Relaxed structures: Mg2GeSiO6

In Mg2GeSiO6, every Ge atom was replaced by Ti, Zr, Sn or Hf. Each began in the structure of Mg2GeSiO6, and the atoms and the lattice relaxed within its symmetry.

Mg2HfSiO6 (R3), relaxed in PBE (VASP):
{"group": "R3", "cell": {"a": 5.091, "c": 13.672}, "sites": [["Hf", "3a", 0, 0, 0.8576], ["Mg", "3a", 0, 0, 0.3611], ["Mg", "3a", 0, 0, 0.6442], ["O", "9b", 0.0166, 0.7264, 0.2415], ["O", "9b", 0.0535, 0.3435, 0.7534], ["Si", "3a", 0, 0, 0.1524]]}

Mg2ZrSiO6 (R3), held on the lattice of Mg2GeSiO6, relaxed in PBE (VASP):
{"group": "R3", "cell": {"a": 4.901, "c": 13.772}, "sites": [["Mg", "3a", 0, 0, 0.36], ["Mg", "3a", 0, 0, 0.6513], ["O", "9b", 0.0335, 0.6307, 0.9068], ["O", "9b", 0.0519, 0.3426, 0.7517], ["Si", "3a", 0, 0, 0.1508], ["Zr", "3a", 0, 0, 0.8626]]}
